Monoclinic Zr2Ni2GeSi3 from first principles

This crystal was derived from Ti2Ni2GeSi3 (Pm; itself made from NiSi by substitution) by replacing Ti by Zr.

Structure relaxed by PBE in the program VASP. Relaxed separately: the machine-learned potential SevenNet-l3i5.

Computing times, on virtual CPUs of a shared server
Method | k-points | One run
PBE (VASP) | 6×12×5 | 3.2 min on 2 CPUs
r2SCAN (VASP) | 6×12×5 | 4 min on 8 CPUs
SevenNet-l3i5 | n/a | under 1 s on 1 CPU
One run is the wall time to compute the 8-atom cell from scratch, at fixed geometry with those k-points, plus any analysis of its bands, orbitals and charges, which differs between methods.

The density of states is a broadened average over interpolated bands, and can be 20% or more from the value at the Fermi level itself. The properties listed below are for a state with no moment on Ni.

The crystal is monoclinic (Pm). Its primitive cell in JSON:
{"lattice_angstrom": [[6.0758, 0.0, -0.009], [0.0, 3.0046, 0.0], [-0.0672, 0.0, 6.8457]], "species": ["Si", "Si", "Si", "Zr", "Zr", "Ni", "Ni", "Ge"], "fractional": [[0.8239, 0.5, 0.5881], [0.1777, 0.0, 0.5092], [0.6771, 0.0, 0.0003], [0.4978, 0.5, 0.311], [0.9971, 0.5, 0.1954], [0.5208, 0.0, 0.679], [0.9894, 0.0, 0.8109], [0.3161, 0.5, 0.9061]]}

At 0 K, SevenNet-l3i5 finds it unstable, with imaginary vibration in a supercell of 16 atoms (down to 65i cm⁻¹).

Method | Formation energy (eV/atom) | Volume per atom (Å³) | Bulk modulus (GPa) | Density of states at E_F (states/eV per atom)
PBE | −0.414 | 15.62 | n/a | 0.57
SevenNet-l3i5 | −0.468 | 15.76 | 127 | n/a

It has no band gap in PBE, and the states at the Fermi level are mainly Zr d and Ni d.